Relaxed structures from a DFT study of Mn on Si's site in Si2ON2 (Cmc21)

They can include metastable forms and reference structures, such as a clean host or a free molecule. Learned potentials proposed many of the starting structures, and made any amorphous part.

A periodic cell (MnN32O16Si31, charge -1, net moment 4 μB), relaxed in DD-RSH-CAM:
80
Lattice="8.8846 -5.5009 0 -8.8846 -5.5009 0 0 -5.5009 -9.712" pbc="T T T"
Si -2.949 -12.897 -9.697
Si -1.571 -10.177 -9.692
Si -2.851 -7.415 -9.702
O 4.475 -12.576 -9.599
Si 7.208 -10.13 -9.614
O -4.512 -12.574 -9.536
O 0.012 -9.934 -9.502
O -0.22 -15.232 -9.144
N 1.981 -11.699 -8.966
N 2.524 -8.995 -8.971
N 1.817 -6.349 -8.968
N -2.668 -14.407 -8.931
N 2.596 -14.365 -8.933
N -2.011 -11.665 -8.93
N 6.866 -11.663 -8.904
N -2.455 -8.912 -8.928
Si 1.585 -11.856 -7.306
Si -1.572 -11.815 -7.276
Si -5.986 -9.077 -7.315
Si -2.853 -9.06 -7.259
Si 2.841 -9.086 -7.29
Si -1.589 -6.292 -7.256
Si 1.54 -6.341 -7.318
Si 5.961 -9.041 -7.247
O 0 -12.1 -7.101
O -4.411 -9.344 -7.013
O 4.404 -9.315 -6.972
O -0.031 -6.554 -6.982
N -6.875 -10.354 -6.553
N -2.462 -13.056 -6.497
N 2.471 -13.099 -6.521
N 1.967 -10.356 -6.541
N -1.949 -10.315 -6.501
N 6.859 -10.304 -6.499
N -2.458 -7.568 -6.493
N 2.425 -7.599 -6.532
Si 1.605 -10.213 -4.871
Si -6.011 -7.474 -4.877
Si 2.874 -7.454 -4.889
Si -1.567 -4.667 -4.856
Si 1.594 -4.716 -4.897
Si -1.547 -10.167 -4.838
Si -2.857 -7.425 -4.836
Si 6.034 -7.403 -4.834
O 4.451 -7.161 -4.665
O 0.016 -4.439 -4.684
O 0.031 -9.925 -4.639
O -4.437 -7.201 -4.635
N 1.974 -11.729 -4.144
N -1.979 -11.642 -4.054
N -6.404 -8.971 -4.113
N 2.516 -8.953 -4.132
N -2.413 -8.903 -4.061
N 6.484 -8.886 -4.075
N 1.979 -6.207 -4.112
N -1.999 -6.147 -4.072
Si 2.927 -9.087 -2.466
Si -7.249 -6.345 -2.47
Si -2.853 -9.062 -2.405
Si 1.58 -6.355 -2.448
Si -1.581 -6.314 -2.413
Si 7.348 -6.282 -2.392
Si 2.873 -3.614 -2.448
Si -2.8 -3.536 -2.418
O 4.513 -9.262 -2.25
O 0.041 -12.033 -2.23
O -4.427 -9.367 -2.246
O -0.006 -6.606 -2.241
N 2.132 -10.393 -1.794
N -6.432 -7.639 -1.692
N 2.464 -7.607 -1.687
N 1.984 -4.866 -1.678
N -1.959 -10.299 -1.607
N -2.489 -7.557 -1.64
N 6.504 -7.565 -1.633
N -1.956 -4.816 -1.645
Mn 1.401 -10.148 -0.088
Si 2.905 -7.441 -0.014
Si 1.593 -4.715 -0.01
Si 2.808 -1.958 -0.013

A periodic cell (MnN32O16Si31, charge -2, net moment 5 μB), relaxed in DD-RSH-CAM:
80
Lattice="8.8846 -5.5009 0 -8.8846 -5.5009 0 0 -5.5009 -9.712" pbc="T T T"
Si -2.977 -12.907 -9.706
Si -1.575 -10.186 -9.692
Si 1.601 -10.232 -9.706
Si 2.79 -7.458 -9.711
Si -2.834 -7.397 -9.706
O -4.527 -12.542 -9.577
O 4.513 -12.478 -9.623
Si 7.177 -10.092 -9.64
O 0.011 -9.954 -9.493
O -0.335 -15.017 -9.23
N 1.986 -11.721 -8.959
N 2.545 -9.02 -8.965
N -2.019 -11.68 -8.936
N 6.916 -11.656 -8.92
N -6.087 -8.855 -8.898
N -2.459 -8.91 -8.93
N 6.091 -8.931 -8.948
N 1.833 -6.401 -8.91
Si 1.594 -11.876 -7.298
Si -1.561 -11.831 -7.287
Si -5.919 -9.082 -7.291
Si -2.824 -9.058 -7.25
Si 2.829 -9.092 -7.274
Si 5.929 -9.047 -7.258
Si -1.563 -6.273 -7.267
Si 1.565 -6.343 -7.303
O 0.006 -12.13 -7.105
O -4.359 -9.355 -6.901
O 4.387 -9.324 -6.918
O -0.016 -6.511 -6.942
N -2.47 -13.062 -6.509
N 2.485 -13.11 -6.512
N -6.835 -10.355 -6.533
N 1.954 -10.367 -6.535
N -1.908 -10.319 -6.515
N 6.848 -10.298 -6.505
N -2.43 -7.558 -6.502
N 2.417 -7.611 -6.508
Si 1.614 -10.222 -4.853
Si -6.013 -7.482 -4.871
Si 2.878 -7.458 -4.883
Si -1.568 -4.669 -4.863
Si 1.602 -4.721 -4.891
Si -1.534 -10.175 -4.844
Si -2.853 -7.426 -4.847
Si 6.031 -7.409 -4.844
O 4.455 -7.148 -4.666
O 0.016 -4.442 -4.695
O 0.037 -9.924 -4.63
O -4.432 -7.205 -4.641
N 1.954 -11.758 -4.163
N -1.984 -11.649 -4.072
N -6.412 -8.973 -4.101
N 2.538 -8.953 -4.149
N -2.414 -8.909 -4.078
N 6.476 -8.894 -4.079
N -1.995 -6.151 -4.073
N 1.984 -6.21 -4.1
Si 2.896 -9.105 -2.468
Si -7.287 -6.331 -2.476
Si -2.868 -9.069 -2.424
Si 1.594 -6.362 -2.433
Si -1.576 -6.324 -2.412
Si 7.329 -6.294 -2.404
Si -2.823 -3.55 -2.418
Si 2.851 -3.598 -2.434
O 0.006 -12.1 -2.269
O -4.445 -9.346 -2.261
O 4.496 -9.296 -2.252
O 0 -6.604 -2.242
N 2.014 -10.358 -1.913
N -6.46 -7.631 -1.683
N 2.494 -7.6 -1.679
N 1.981 -4.867 -1.666
N -2.013 -10.322 -1.63
N -2.488 -7.569 -1.648
N 6.49 -7.581 -1.642
N -1.96 -4.825 -1.646
Mn 1.425 -10.082 -0.019
Si 2.959 -7.443 -0.002

A periodic cell (MnN32O16Si31, charge -3, net moment 4 μB), relaxed in DD-RSH-CAM:
80
Lattice="8.8846 -5.5009 0 -8.8846 -5.5009 0 0 -5.5009 -9.712" pbc="T T T"
Mn 1.102 -15.589 -9.671
Si 2.865 -12.962 -9.706
Si 2.826 -7.438 -9.704
O -4.459 -12.673 -9.583
O 4.432 -12.594 -9.607
Si 7.435 -10.168 -9.629
O -0.013 -9.93 -9.545
N -2.517 -14.423 -8.964
N -1.998 -11.681 -8.967
N 1.955 -11.687 -8.961
N 6.873 -11.724 -9.025
N 2.503 -8.991 -8.968
N -2.496 -8.934 -8.981
N 2.545 -14.352 -8.893
N 1.949 -6.329 -8.89
O 8.481 -10.251 -8.283
Si -1.332 -6.088 -7.439
Si -1.586 -11.804 -7.304
Si 1.584 -11.849 -7.295
Si -5.976 -9.067 -7.309
Si 2.873 -9.086 -7.296
Si 6.018 -9.07 -7.295
Si -2.822 -8.981 -7.288
Si 1.617 -6.353 -7.287
O -0.009 -12.077 -7.105
O 4.445 -9.336 -7.079
O -4.388 -9.275 -7.015
O 0.076 -6.701 -6.874
N -2.37 -7.499 -6.579
N -2.472 -13.058 -6.533
N 2.447 -13.094 -6.503
N -6.812 -10.359 -6.506
N 1.993 -10.351 -6.53
N -1.957 -10.301 -6.549
N 6.808 -10.328 -6.461
N 2.514 -7.611 -6.502
Si -1.56 -10.171 -4.882
Si 1.604 -10.209 -4.858
Si -6.004 -7.456 -4.871
Si 2.888 -7.458 -4.862
Si -2.823 -7.411 -4.945
Si 6.034 -7.429 -4.866
Si -1.58 -4.69 -4.865
Si 1.6 -4.707 -4.884
O 0.02 -9.939 -4.682
O -4.418 -7.191 -4.699
O 0.012 -4.443 -4.682
O 4.463 -7.17 -4.633
N -1.981 -11.663 -4.12
N 1.975 -11.725 -4.132
N -6.422 -8.945 -4.096
N -2.433 -8.905 -4.123
N 2.492 -8.94 -4.122
N 6.444 -8.918 -4.093
N -1.985 -6.17 -4.087
N 1.998 -6.194 -4.093
Si -2.851 -9.086 -2.453
Si -7.332 -6.312 -2.452
Si 2.818 -9.117 -2.432
Si -1.582 -6.326 -2.439
Si 1.592 -6.337 -2.434
Si 7.286 -6.307 -2.435
Si -2.89 -3.575 -2.447
Si 2.856 -3.56 -2.433
O -0.032 -12.155 -2.297
O 4.425 -9.35 -2.257
O -4.445 -9.3 -2.276
O 0.001 -6.564 -2.244
N 1.884 -10.326 -1.835
N -2.034 -10.349 -1.677
N -6.46 -7.594 -1.672
N -2.449 -7.588 -1.681
N 2.449 -7.594 -1.675
N 6.404 -7.595 -1.703
N -1.999 -4.835 -1.678
N 1.987 -4.839 -1.674
Si -2.891 -7.455 -0.023
Si -1.6 -4.681 -0.017
Si 1.578 -4.701 -0.008
Si -2.896 -1.929 -0.042

A periodic cell (MnN32O16Si31, charge -4, net moment 5 μB), relaxed in DD-RSH-CAM:
80
Lattice="8.8846 -5.5009 0 -8.8846 -5.5009 0 0 -5.5009 -9.712" pbc="T T T"
Mn 1.068 -15.532 -9.668
Si 2.907 -12.955 -9.698
Si 2.807 -7.41 -9.698
O -4.457 -12.691 -9.592
O 4.481 -12.57 -9.602
O -0.01 -9.952 -9.543
N -2.498 -14.452 -8.954
N -2.003 -11.687 -8.97
N 1.988 -11.676 -8.963
N 6.969 -11.672 -8.993
N 2.496 -8.974 -8.982
N -2.47 -8.915 -8.979
N 2.571 -14.343 -8.887
N 1.911 -6.307 -8.928
O 0.008 -5.116 -7.769
Si -1.263 -6.181 -7.36
Si 1.325 -6.22 -7.363
Si -1.577 -11.82 -7.31
Si 1.603 -11.828 -7.299
Si -5.977 -9.084 -7.294
Si 5.998 -9.108 -7.301
Si -2.833 -8.993 -7.292
Si 2.835 -9.007 -7.296
O 0.005 -12.081 -7.127
O 4.415 -9.309 -7.087
O -4.386 -9.311 -7.026
O 0.005 -7.098 -6.782
N -1.953 -10.311 -6.56
N -2.463 -7.504 -6.579
N 2.478 -7.534 -6.552
N -2.456 -13.084 -6.546
N 2.468 -13.075 -6.511
N -6.756 -10.366 -6.463
N 6.774 -10.366 -6.463
N 1.976 -10.319 -6.542
Si -1.566 -10.171 -4.894
Si 1.597 -10.175 -4.87
Si -6.028 -7.44 -4.87
Si -2.861 -7.411 -4.944
Si 2.865 -7.417 -4.932
Si 6.021 -7.439 -4.889
Si -1.591 -4.699 -4.879
Si 1.604 -4.701 -4.887
O 0.007 -9.927 -4.668
O -4.444 -7.186 -4.656
O 4.456 -7.164 -4.667
O 0.002 -4.469 -4.692
N -1.983 -11.674 -4.149
N 1.959 -11.698 -4.15
N -6.466 -8.916 -4.088
N -2.459 -8.911 -4.141
N 2.488 -8.902 -4.145
N 6.452 -8.915 -4.094
N -2.003 -6.177 -4.083
N 2.006 -6.175 -4.081
Si -2.892 -9.081 -2.481
Si 2.835 -9.083 -2.458
Si -7.32 -6.276 -2.458
Si 7.282 -6.314 -2.47
Si -1.583 -6.335 -2.44
Si 1.6 -6.328 -2.434
Si -2.871 -3.562 -2.443
Si 2.821 -3.533 -2.436
O -0.028 -12.102 -2.322
O -4.479 -9.276 -2.294
O 4.442 -9.309 -2.273
O 0.003 -6.564 -2.246
N 1.931 -10.301 -1.859
N -2.117 -10.375 -1.738
N -6.467 -7.568 -1.677
N -2.445 -7.606 -1.678
N 2.477 -7.569 -1.67
N 6.447 -7.596 -1.686
N -2.001 -4.841 -1.675
N 1.972 -4.822 -1.675
Si -1.417 -10.138 -0.08
Si -2.889 -7.478 -0.011
Si -1.598 -4.683 -0.012
Si 1.588 -4.692 -0.004
Si -2.828 -1.875 -0.011

A periodic cell (MnN32O16Si31, charge +3, net moment 2 μB), relaxed in DD-RSH-CAM:
80
Lattice="8.8846 -5.5009 0 -8.8846 -5.5009 0 0 -5.5009 -9.712" pbc="T T T"
Si -2.946 -12.888 -9.705
Si -1.562 -10.184 -9.702
O 4.488 -12.677 -9.595
Si 7.158 -10.122 -9.648
O -4.523 -12.527 -9.501
O 0.011 -9.961 -9.45
O -0.233 -15.17 -9.253
N 1.981 -11.721 -8.953
N 2.482 -8.983 -8.963
N 1.859 -6.293 -8.981
N 2.531 -14.375 -8.921
N -2.013 -11.67 -8.925
N 6.859 -11.646 -8.921
N -2.426 -8.916 -8.936
N 6.184 -8.906 -8.934
Si 1.589 -11.856 -7.283
Si -1.508 -11.749 -7.313
Si -2.831 -9.061 -7.278
Si 2.814 -9.085 -7.278
Si 5.919 -9.132 -7.281
Si -1.619 -6.306 -7.275
Si -5.964 -9.087 -7.214
Si 1.519 -6.338 -7.225
O 0.009 -12.163 -7.071
O -4.408 -9.394 -7.117
O -0.041 -6.577 -7.097
O 4.38 -9.268 -6.947
N -2.427 -13.077 -6.483
N 2.488 -13.1 -6.521
N 1.946 -10.353 -6.537
N -6.89 -10.349 -6.542
N -1.944 -10.323 -6.494
N 6.87 -10.301 -6.508
N -2.48 -7.57 -6.503
N 2.422 -7.588 -6.532
Si 1.588 -10.194 -4.871
Si -5.997 -7.467 -4.863
Si 2.884 -7.425 -4.893
Si 1.569 -4.705 -4.867
Si -1.541 -10.149 -4.824
Si -2.867 -7.429 -4.837
Si -1.578 -4.69 -4.845
Si 6.041 -7.396 -4.736
O 4.47 -7.124 -4.727
O 0.001 -4.434 -4.689
O 0.035 -9.887 -4.609
O -4.444 -7.18 -4.628
N 1.957 -11.721 -4.143
N -6.421 -8.96 -4.112
N -2.451 -8.914 -4.067
N 2.541 -8.943 -4.137
N 6.473 -8.899 -4.074
N -1.994 -6.164 -4.076
N 1.979 -6.202 -4.107
N -1.921 -11.652 -4.044
Si 3.023 -9.01 -2.52
Si -7.269 -6.422 -2.51
Si 1.539 -6.364 -2.457
Si 2.87 -3.65 -2.462
Si -2.886 -9.053 -2.414
Si -1.584 -6.337 -2.419
Si 7.347 -6.248 -2.371
Si -2.747 -3.553 -2.404
O -4.453 -9.368 -2.217
O 4.546 -9.285 -2.198
O -0.016 -6.665 -2.232
O 0.074 -11.842 -2.107
N 2.247 -10.419 -1.756
N -6.44 -7.646 -1.689
N 2.45 -7.633 -1.684
N 1.964 -4.883 -1.677
N -1.918 -4.83 -1.65
N -2.006 -10.29 -1.613
N -2.521 -7.553 -1.641
N 6.546 -7.57 -1.643
Mn 1.324 -10.132 -0.169
Si 2.93 -7.364 -0.053
Si 1.562 -4.732 -0.018
Si 2.876 -2.036 -0.046
Si -2.81 -1.933 -0.001

A periodic cell (MnN32O16Si31, charge +3), relaxed in HSE06:
80
Lattice="8.8846 -5.5009 0 -8.8846 -5.5009 0 0 -5.5009 -9.712" pbc="T T T"
Si -2.884 -12.903 -9.698
Si -1.562 -10.179 -9.693
Mn -7.327 -10.131 -9.667
O -0.07 -15.279 -9.486
O -4.456 -12.56 -9.47
O 4.461 -12.625 -9.49
O 0.004 -9.859 -9.459
N -2.541 -14.42 -8.953
N -6.922 -11.676 -8.965
N 1.951 -11.692 -8.96
N 6.925 -11.677 -8.958
N -2.48 -8.933 -8.954
N 2.491 -8.933 -8.962
N 2.539 -14.427 -8.944
N -1.943 -11.685 -8.95
Si -1.556 -11.843 -7.279
Si 1.569 -11.83 -7.281
Si -2.837 -9.101 -7.289
Si 2.865 -9.09 -7.282
Si 5.989 -9.069 -7.277
Si -1.584 -6.321 -7.294
Si -5.975 -9.083 -7.215
Si 1.555 -6.337 -7.241
O -4.417 -9.42 -7.051
O -0.01 -6.645 -7.066
O 0.011 -12.183 -7.045
O 4.429 -9.405 -7.024
N -2.489 -13.077 -6.521
N 2.515 -13.066 -6.528
N -6.939 -10.318 -6.535
N -1.923 -10.33 -6.523
N 1.936 -10.324 -6.528
N 6.935 -10.315 -6.541
N -2.491 -7.575 -6.531
N 2.496 -7.572 -6.537
Si -1.556 -10.182 -4.856
Si 1.559 -10.165 -4.865
Si -2.923 -7.478 -4.894
Si -6.02 -7.407 -4.854
Si 2.887 -7.419 -4.871
Si 6.013 -7.415 -4.861
Si 1.588 -4.679 -4.854
Si -1.555 -4.605 -4.902
O 0.003 -9.838 -4.578
O -4.446 -7.072 -4.586
O 4.448 -7.12 -4.597
O 0.004 -4.426 -4.598
N -1.94 -11.687 -4.099
N 1.939 -11.672 -4.091
N -6.407 -8.915 -4.109
N -2.486 -8.922 -4.103
N 2.497 -8.932 -4.101
N 6.396 -8.942 -4.093
N -2.006 -6.159 -4.09
N 1.979 -6.178 -4.113
Si 2.951 -9.01 -2.472
Si -7.343 -6.412 -2.459
Si 1.565 -6.326 -2.462
Si -2.893 -9.071 -2.433
Si -1.572 -6.341 -2.359
Si 7.286 -6.311 -2.429
Si -2.832 -3.58 -2.413
Si 2.861 -3.604 -2.445
O -0.009 -6.699 -2.296
O -4.458 -9.394 -2.201
O 4.469 -9.418 -2.165
O -0.011 -12.047 -2.132
N -1.992 -10.314 -1.675
N -6.405 -7.586 -1.677
N -2.519 -7.567 -1.665
N 2.479 -7.576 -1.679
N 6.414 -7.578 -1.672
N -1.928 -4.827 -1.664
N 1.931 -4.835 -1.68
N 2.057 -10.363 -1.63
Si 2.902 -7.365 -0.031
Si 1.56 -4.678 -0.007
Si 7.202 -4.671 -0.009
Si 2.902 -1.966 -0.024
Si -2.846 -1.938 -0.004
